Relaxed structures: Mg4LaY

Biaxial strain was applied to Mg4LaY in the (110) plane. Positive strain is tensile. The atoms and the rest of the lattice relaxed, so that the only stress is the imposed one.

Mg4LaY (F-43m), relaxed in MS-PBEl (VASP):
{"group": "F-43m", "cell": {"a": 8.71}, "sites": [["La", "4a", 0, 0, 0], ["Mg", "16e", 0.1249, 0.1249, 0.6249], ["Y", "4c", 0.25, 0.25, 0.25]]}

Mg4LaY (F-43m), relaxed in vdW-DF-C09 (SIESTA):
{"group": "F-43m", "cell": {"a": 8.554}, "sites": [["La", "4a", 0, 0, 0], ["Mg", "16e", 0.1247, 0.1247, 0.6247], ["Y", "4c", 0.25, 0.25, 0.25]]}

Mg4LaY (F-43m), -1.5% biaxial strain in the (110) plane, relaxed in r2SCAN (our DFT code):
{"group": "Imm2", "cell": {"a": 6.039, "b": 6.191, "c": 8.54}, "sites": [["La", "2a", 0, 0, 0.0013], ["Mg", "4c", 0.2498, 0, 0.6242], ["Mg", "4d", 0, 0.2495, 0.3754], ["Y", "2b", 0, 0.5, 0.7494]]}

Mg4LaY (F-43m), -1.5% biaxial strain in the (110) plane, relaxed in PBEsol (our DFT code):
{"group": "Imm2", "cell": {"a": 5.972, "b": 6.13, "c": 8.445}, "sites": [["La", "2a", 0, 0, 0.0017], ["Mg", "4c", 0.2498, 0, 0.6243], ["Mg", "4d", 0, 0.2495, 0.3754], ["Y", "2b", 0, 0.5, 0.7488]]}

Mg4LaY (F-43m), -1.5% biaxial strain in the (110) plane, relaxed in MS-PBEl (VASP):
{"group": "Imm2", "cell": {"a": 6.066, "b": 6.221, "c": 8.579}, "sites": [["La", "2a", 0, 0, 0.9988], ["Mg", "4c", 0.25, 0.5, 0.8756], ["Mg", "4d", 0, 0.2499, 0.6248], ["Y", "2b", 0, 0.5, 0.2505]]}

Mg4LaY (F-43m), -1.5% biaxial strain in the (110) plane, relaxed in HSE06 (our DFT code):
{"group": "Imm2", "cell": {"a": 6.048, "b": 6.201, "c": 8.554}, "sites": [["La", "2a", 0, 0, 0.9993], ["Mg", "4c", 0.25, 0, 0.3757], ["Mg", "4d", 0, 0.2496, 0.6247], ["Y", "2b", 0, 0.5, 0.2498]]}

Mg4LaY (F-43m), -3% biaxial strain in the (110) plane, relaxed in r2SCAN (our DFT code):
{"group": "Imm2", "cell": {"a": 5.947, "b": 6.261, "c": 8.41}, "sites": [["La", "2a", 0, 0, 0.0031], ["Mg", "4c", 0.2498, 0.5, 0.1238], ["Mg", "4d", 0, 0.2497, 0.3755], ["Y", "2b", 0, 0.5, 0.7484]]}

Mg4LaY (F-43m), -3% biaxial strain in the (110) plane, relaxed in PBEsol (our DFT code):
{"group": "Imm2", "cell": {"a": 5.881, "b": 6.205, "c": 8.317}, "sites": [["La", "2a", 0, 0, 0.0039], ["Mg", "4c", 0.2499, 0.5, 0.1239], ["Mg", "4d", 0, 0.2498, 0.3756], ["Y", "2b", 0, 0.5, 0.7473]]}

Mg4LaY (F-43m), -3% biaxial strain in the (110) plane, relaxed in MS-PBEl (VASP):
{"group": "Imm2", "cell": {"a": 5.974, "b": 6.292, "c": 8.448}, "sites": [["La", "2a", 0, 0, 0.0029], ["Mg", "4c", 0.2497, 0.5, 0.124], ["Mg", "4d", 0, 0.2501, 0.3753], ["Y", "2b", 0, 0.5, 0.7485]]}

Mg4LaY (F-43m), -3% biaxial strain in the (110) plane, relaxed in HSE06 (our DFT code):
{"group": "Imm2", "cell": {"a": 5.956, "b": 6.274, "c": 8.423}, "sites": [["La", "2a", 0, 0, 0.002], ["Mg", "4c", 0.2496, 0.5, 0.1237], ["Mg", "4d", 0, 0.2498, 0.3754], ["Y", "2b", 0, 0.5, 0.7498]]}

Mg4LaY (F-43m), -4.5% biaxial strain in the (110) plane, relaxed in r2SCAN (our DFT code):
{"group": "Imm2", "cell": {"a": 5.855, "b": 6.337, "c": 8.28}, "sites": [["La", "2a", 0, 0, 0.995], ["Mg", "4c", 0.2495, 0.5, 0.8768], ["Mg", "4d", 0, 0.2501, 0.6243], ["Y", "2b", 0, 0.5, 0.2528]]}

Mg4LaY (F-43m), -4.5% biaxial strain in the (110) plane, relaxed in PBEsol (our DFT code):
{"group": "Imm2", "cell": {"a": 5.79, "b": 6.286, "c": 8.188}, "sites": [["La", "2a", 0, 0, 0.9938], ["Mg", "4c", 0.2496, 0.5, 0.8766], ["Mg", "4d", 0, 0.2502, 0.6243], ["Y", "2b", 0, 0.5, 0.2544]]}

Mg4LaY (F-43m), -4.5% biaxial strain in the (110) plane, relaxed in MS-PBEl (VASP):
{"group": "Imm2", "cell": {"a": 5.881, "b": 6.367, "c": 8.318}, "sites": [["La", "2a", 0, 0, 0.0048], ["Mg", "4c", 0.2494, 0.5, 0.1235], ["Mg", "4d", 0, 0.2505, 0.3755], ["Y", "2b", 0, 0.5, 0.7474]]}

Mg4LaY (F-43m), -4.5% biaxial strain in the (110) plane, relaxed in HSE06 (our DFT code):
{"group": "Imm2", "cell": {"a": 5.864, "b": 6.357, "c": 8.293}, "sites": [["La", "2a", 0, 0, 0.0039], ["Mg", "4c", 0.2492, 0.5, 0.1231], ["Mg", "4d", 0, 0.2501, 0.3755], ["Y", "2b", 0, 0.5, 0.7489]]}

Mg4LaY (F-43m), -4.5% biaxial strain in the (110) plane, relaxed in vdW-DF-C09 (SIESTA):
{"group": "Imm2", "cell": {"a": 5.776, "b": 6.256, "c": 8.169}, "sites": [["La", "2a", 0, 0, 0.0056], ["Mg", "4c", 0.2497, 0.5, 0.1234], ["Mg", "4d", 0, 0.2502, 0.3757], ["Y", "2b", 0, 0.5, 0.7461]]}

Mg4LaY (F-43m), -4.5% biaxial strain in the (110) plane, other dimensions held, relaxed in r2SCAN (our DFT code):
{"group": "Imm2", "cell": {"a": 5.855, "b": 6.131, "c": 8.28}, "sites": [["La", "2a", 0, 0, 0.9968], ["Mg", "4c", 0.2499, 0, 0.3761], ["Mg", "4d", 0, 0.2496, 0.6245], ["Y", "2b", 0, 0.5, 0.2521]]}

Mg4LaY (F-43m), -4.5% biaxial strain in the (110) plane, other dimensions held, relaxed in PBEsol (our DFT code):
{"group": "Imm2", "cell": {"a": 5.79, "b": 6.063, "c": 8.188}, "sites": [["La", "2a", 0, 0, 0.9962], ["Mg", "4c", 0.2499, 0, 0.3759], ["Mg", "4d", 0, 0.2497, 0.6245], ["Y", "2b", 0, 0.5, 0.2529]]}

Mg4LaY (F-43m), -4.5% biaxial strain in the (110) plane, other dimensions held, relaxed in MS-PBEl (VASP):
{"group": "Imm2", "cell": {"a": 5.881, "b": 6.159, "c": 8.318}, "sites": [["La", "2a", 0, 0, 0.0031], ["Mg", "4c", 0.2499, 0.5, 0.1242], ["Mg", "4d", 0, 0.2499, 0.3754], ["Y", "2b", 0, 0.5, 0.7478]]}

Mg4LaY (F-43m), -4.5% biaxial strain in the (110) plane, other dimensions held, relaxed in HSE06 (our DFT code):
{"group": "Imm2", "cell": {"a": 5.864, "b": 6.141, "c": 8.293}, "sites": [["La", "2a", 0, 0, 0.0021], ["Mg", "4c", 0.2499, 0.5, 0.124], ["Mg", "4d", 0, 0.2496, 0.3754], ["Y", "2b", 0, 0.5, 0.7492]]}
